Relaxed structures: PdAl2

In PdAl2, one Pd atom in 16 was replaced by Mn, Cd or Sn. All runs used one cell of 48 atoms, in which the atoms and the lattice relaxed.

Mn substituting for Pd in PdAl2 (Fm-3m), 1 in 16, spin-polarized, relaxed in r2SCAN:
{"group": "Im-3m", "cell": {"a": 11.812}, "sites": [["Al", "16f", 0.1258, 0.1258, 0.1258], ["Al", "48k", 0.1244, 0.3748, 0.3748], ["Mn", "2a", 0, 0, 0], ["Pd", "6b", 0, 0, 0.5], ["Pd", "24h", 0, 0.2498, 0.2498]]}

Mn substituting for Pd in PdAl2 (Fm-3m), 1 in 16, spin-polarized, relaxed in PBEsol:
{"group": "Im-3m", "cell": {"a": 11.767}, "sites": [["Al", "16f", 0.1227, 0.1227, 0.1227], ["Al", "48k", 0.1247, 0.3747, 0.3747], ["Mn", "2a", 0, 0, 0], ["Pd", "6b", 0, 0, 0.5], ["Pd", "24h", 0, 0.2496, 0.2496]]}

Mn substituting for Pd in PdAl2 (Fm-3m), 1 in 16, spin-polarized, relaxed in r2SCAN+rVV10:
{"group": "Im-3m", "cell": {"a": 11.787}, "sites": [["Al", "16f", 0.1257, 0.1257, 0.1257], ["Al", "48k", 0.1244, 0.3748, 0.3748], ["Mn", "2a", 0, 0, 0], ["Pd", "6b", 0, 0, 0.5], ["Pd", "24h", 0, 0.2498, 0.2498]]}

Mn substituting for Pd in PdAl2 (Fm-3m), 1 in 16, spin-polarized, relaxed in HSE06:
{"group": "Im-3m", "cell": {"a": 11.829}, "sites": [["Al", "16f", 0.1286, 0.1286, 0.1286], ["Al", "48k", 0.124, 0.3747, 0.3747], ["Mn", "2a", 0, 0, 0], ["Pd", "6b", 0, 0, 0.5], ["Pd", "24h", 0, 0.2498, 0.2498]]}

Cd substituting for Pd in PdAl2 (Fm-3m), 1 in 16, relaxed in r2SCAN:
{"group": "Im-3m", "cell": {"a": 11.85}, "sites": [["Al", "16f", 0.1325, 0.1325, 0.1325], ["Al", "48k", 0.124, 0.3753, 0.3753], ["Cd", "2a", 0, 0, 0], ["Pd", "6b", 0, 0, 0.5], ["Pd", "24h", 0, 0.2507, 0.2507]]}

Cd substituting for Pd in PdAl2 (Fm-3m), 1 in 16, relaxed in PBEsol:
{"group": "Im-3m", "cell": {"a": 11.819}, "sites": [["Al", "16f", 0.1324, 0.1324, 0.1324], ["Al", "48k", 0.124, 0.3754, 0.3754], ["Cd", "2a", 0, 0, 0], ["Pd", "6b", 0, 0, 0.5], ["Pd", "24h", 0, 0.2507, 0.2507]]}

Cd substituting for Pd in PdAl2 (Fm-3m), 1 in 16, relaxed in r2SCAN+rVV10:
{"group": "Im-3m", "cell": {"a": 11.824}, "sites": [["Al", "16f", 0.1323, 0.1323, 0.1323], ["Al", "48k", 0.1241, 0.3753, 0.3753], ["Cd", "2a", 0, 0, 0], ["Pd", "6b", 0, 0, 0.5], ["Pd", "24h", 0, 0.2507, 0.2507]]}

Cd substituting for Pd in PdAl2 (Fm-3m), 1 in 16, relaxed in HSE06:
{"group": "Im-3m", "cell": {"a": 11.853}, "sites": [["Al", "16f", 0.133, 0.133, 0.133], ["Al", "48k", 0.1239, 0.3753, 0.3753], ["Cd", "2a", 0, 0, 0], ["Pd", "6b", 0, 0, 0.5], ["Pd", "24h", 0, 0.2507, 0.2507]]}

Sn substituting for Pd in PdAl2 (Fm-3m), 1 in 16, relaxed in r2SCAN:
{"group": "Im-3m", "cell": {"a": 11.869}, "sites": [["Al", "16f", 0.1354, 0.1354, 0.1354], ["Al", "48k", 0.1237, 0.3757, 0.3757], ["Pd", "6b", 0, 0, 0.5], ["Pd", "24h", 0, 0.2511, 0.2511], ["Sn", "2a", 0, 0, 0]]}

Sn substituting for Pd in PdAl2 (Fm-3m), 1 in 16, relaxed in PBEsol:
{"group": "Im-3m", "cell": {"a": 11.84}, "sites": [["Al", "16f", 0.1353, 0.1353, 0.1353], ["Al", "48k", 0.1237, 0.3757, 0.3757], ["Pd", "6b", 0, 0, 0.5], ["Pd", "24h", 0, 0.2512, 0.2512], ["Sn", "2a", 0, 0, 0]]}

Sn substituting for Pd in PdAl2 (Fm-3m), 1 in 16, relaxed in r2SCAN+rVV10:
{"group": "Im-3m", "cell": {"a": 11.844}, "sites": [["Al", "16f", 0.1353, 0.1353, 0.1353], ["Al", "48k", 0.1237, 0.3757, 0.3757], ["Pd", "6b", 0, 0, 0.5], ["Pd", "24h", 0, 0.2511, 0.2511], ["Sn", "2a", 0, 0, 0]]}

Sn substituting for Pd in PdAl2 (Fm-3m), 1 in 16, relaxed in HSE06:
{"group": "Im-3m", "cell": {"a": 11.869}, "sites": [["Al", "16f", 0.1355, 0.1355, 0.1355], ["Al", "48k", 0.1237, 0.3757, 0.3757], ["Pd", "6b", 0, 0, 0.5], ["Pd", "24h", 0, 0.2512, 0.2512], ["Sn", "2a", 0, 0, 0]]}
